Hexagonal ErP2 from first principles

ErP2 was derived from YB2 (P6/mmm) by replacing B by P, then replacing Y by Er.

We optimised the atoms and lattice with plane-wave PBEsol in VASP, keeping the symmetry. We then ran LAK (VASP) and all-electron LDA (FLEUR) on the result. For comparison we relaxed it with the machine-learned potential MACE-MPA-0.

Computing times, on virtual CPUs of a shared server
Method | k-points | One run
PBEsol (VASP) | 10×10×10 | not given
LDA (FLEUR) | 10×10×10 | 4.9 min on 1 CPU
LAK (VASP) | 10×10×10 | not given
MACE-MPA-0 | n/a | under 1 s on 1 CPU
One run is the wall time to compute the 3-atom cell from scratch, at fixed geometry with those k-points, plus any analysis of its bands, orbitals and charges, which differs between methods.

A machine-learned potential finds that this structure, once disturbed, distorts and gains at least 253 meV per atom. The density of states is a broadened average over interpolated bands, and can be 20% or more from the value at the Fermi level itself. The formation energy's elemental references include orthorhombic P. PBEsol: Without U the 4f levels lie too near the Fermi level. LAK: Without U the 4f levels lie too near the Fermi level. LDA: The open 4f shell is treated as ordinary bands, which puts it at or too near the Fermi level, so gaps aren't realistic. The Fermi velocity is from interpolated bands, which at times puts it 10 to 20% too low. The spins were started parallel, and another order may lie lower.

The crystal is hexagonal (P6/mmm). Its primitive cell in fractional coordinates:
a, b, c = 4.089, 4.089, 3.675 Å; α, β, γ = 90°, 90°, 120°
P 0.3333 0.6667 0.5
P 0.6667 0.3333 0.5
Er 0 0 0

Property | PBEsol | MACE-MPA-0 | LAK | LDA
Formation energy (eV/atom) | −0.822 | −0.714 | n/a | n/a
Spin moment per atom (μB) | 0.79 | n/a | 0.94 | 0.76
Volume per atom (Å³) | 17.74 | 17.71 | n/a | n/a
Density of states at E_F (states/eV per atom) | 2.53 | n/a | 0.87 | 4.41
Mean Fermi velocity (10⁵ m/s) | 1.5 | n/a | 4.3 | 0.8

It has no band gap in PBEsol, and the states at the Fermi level are mainly Er f.

At 0 K, MACE-MPA-0 finds almost no stiffness against one strain.